Magnetic moments of RbCo2Ta3O10 (P4/mmm)

The starting structure is that of RbCa2Nb3O10 (P4/mmm), with Ca replaced by Co, and Nb replaced by Ta.

Method
VASP relaxed the atoms and the lattice in PBE+U, with PBE PAW potentials (O, Co, Rb_sv, Ta_pv), a 520 eV cutoff, Gaussian smearing of 0.05 eV, U = 3.32 eV on Co d and 6×6×2 k-points along the computed cell's own vectors. r2SCAN was run once at that geometry, with no U, from the same starting spins. The spins are collinear and spin–orbit coupling is left out, so no moment has an orbital part. An atom's moment is the part within a sphere round it, so the atoms' moments needn't add up to the cell's. In a test, such moments on V to Ni lay typically 0.2 to 0.4 μB from measured ordered moments. In a test, a search of spin orders like the one below ended with antiparallel spins for three in four known antiferromagnets, and with parallel ones for seven in eight ferromagnets.

Computing times, on virtual CPUs of a shared server
Method | k-points | Work | Runs | Total CPU time
PBE+U (VASP) | 6×6×2 | 1 cell of 16 atoms, relaxed | 3 | 35 min
r2SCAN (VASP) | 6×6×2 | 1 cell of 16 atoms, fixed geometry | 1 | 34 min
A total includes any relaxation, mostly from another method's geometry, and further runs for band edges, spin states, other properties or references, whose cells and meshes can differ.

A machine-learned potential finds that the relaxed structure, once disturbed, distorts and gains about 152 meV per atom or more. The PBE+U formation energy is against the pure elements, each relaxed by the same method but with no U on Co. It includes the fitted corrections of Wang et al. (2021) that the Materials Project uses: −0.687 eV for each O and −1.638 eV for each Co. In a test on known compounds, such values lay typically 0.05 eV per atom from measured enthalpies, and over 0.18 in one case of ten. It doesn't show whether the crystal is stable against other compounds.

Structure
The crystal is tetragonal, P4/mmm (No. 123), with a = 3.948 Å, c = 15.044 Å. These and the sites are of the conventional cell, and the computed one has 16 atoms.

Element | Site | Position | Spin moment in PBE+U (μB) | Spin moment in r2SCAN (μB)
O | 2g | 0, 0, 0.3930 | 0.01 | 0.01
O | 4i | 0, 1/2, 0.2480 | 0.07 | 0.09
O | 2f | 0, 1/2, 0 | 0.01 | 0.02
O | 2g | 0, 0, 0.1320 | 0.03 | 0.04
Co | 2h | 1/2, 1/2, 0.1707 | 2.74 | 2.70
Rb | 1d | 1/2, 1/2, 1/2 | 0.00 | 0.00
Ta | 1a | 0, 0, 0 | 0.00 | 0.00
Ta | 2g | 0, 0, 0.2723 | 0.00 | −0.01

Results
Property | Method and value
Net spin moment of the 16-atom cell | PBE+U gives 6.00 μB, r2SCAN gives 6.00 μB
Formation energy | PBE+U gives −2.503 eV/atom
Volume | PBE+U gives 14.65 Å³ per atom

In PBE+U the state given has parallel spins, and a gap at the computed k-points. Its spins started with sizes of 4 μB on Co. The crystal was first relaxed from a start with parallel spins, and one other pattern of signs was then tried at that geometry. The first state is the one given. The other had antiparallel spins that cancel, and lay within 1 meV per atom of Co of it, above or below. So small a difference leaves the true order open. The relaxation kept the symmetry of the atoms and their starting spins. Any distortions of under 0.02 Å were then averaged out.